Relaxed structures: WVSe2Te2

In WVSe2Te2, one Te atom in 8 was replaced by As, Sb or I. All runs used one cell of 24 atoms, in which the atoms and the lattice relaxed.

WVSe2Te2 (P-6m2), spin-polarized, relaxed in rVV10:
{"group": "P-6m2", "cell": {"a": 3.478, "c": 13.638}, "sites": [["Se", "2g", 0, 0, 0.3788], ["Te", "2h", "1/3", "2/3", 0.1329], ["V", "1a", 0, 0, 0], ["W", "1d", "1/3", "2/3", 0.5]]}

As substituting for Te in WVSe2Te2 (P-6m2), 1 in 8, spin-polarized, relaxed in rVV10:
{"group": "P3m1", "cell": {"a": 6.899, "c": 13.626}, "sites": [["As", "1a", 0, 0, 0.877], ["Se", "1b", "1/3", "2/3", 0.3797], ["Se", "1b", "1/3", "2/3", 0.6234], ["Se", "3d", 0.332, 0.166, 0.6238], ["Se", "3d", 0.334, 0.167, 0.3796], ["Te", "1a", 0, 0, 0.138], ["Te", "3d", 0.5004, 0.0008, 0.1292], ["Te", "3d", 0.5006, 0.0012, 0.8644], ["V", "1b", "1/3", "2/3", 0.9972], ["V", "3d", 0.3166, 0.1583, 0.9955], ["W", "1a", 0, 0, 0.5013], ["W", "3d", 0.5001, 0.0003, 0.5019]]}

Sb substituting for Te in WVSe2Te2 (P-6m2), 1 in 8, spin-polarized, relaxed in rVV10:
{"group": "P3m1", "cell": {"a": 6.886, "c": 13.793}, "sites": [["Sb", "1a", 0, 0, 0.8561], ["Se", "1b", "1/3", "2/3", 0.3788], ["Se", "1b", "1/3", "2/3", 0.6204], ["Se", "3d", 0.3333, 0.1667, 0.3788], ["Se", "3d", 0.3336, 0.1668, 0.6202], ["Te", "1a", 0, 0, 0.1374], ["Te", "3d", 0.0008, 0.5004, 0.8682], ["Te", "3d", 0.5004, 0.0008, 0.1332], ["V", "1b", "1/3", "2/3", 0.9993], ["V", "3d", 0.3255, 0.1628, 0.0029], ["W", "1a", 0, 0, 0.4996], ["W", "3d", 0.0001, 0.5, 0.4995]]}

I substituting for Te in WVSe2Te2 (P-6m2), 1 in 8, spin-polarized, relaxed in rVV10:
{"group": "P3m1", "cell": {"a": 6.959, "c": 13.631}, "sites": [["I", "1a", 0, 0, 0.8672], ["Se", "1b", "1/3", "2/3", 0.3786], ["Se", "1b", "1/3", "2/3", 0.6212], ["Se", "3d", 0.3333, 0.1667, 0.3787], ["Se", "3d", 0.3334, 0.1667, 0.6211], ["Te", "1a", 0, 0, 0.1308], ["Te", "3d", 0.0004, 0.5002, 0.8674], ["Te", "3d", 0.5004, 0.0008, 0.1332], ["V", "1b", "1/3", "2/3", 0.001], ["V", "3d", 0.3389, 0.1695, 0.0001], ["W", "1a", 0, 0, 0.4999], ["W", "3d", 0.0002, 0.5001, 0.5]]}
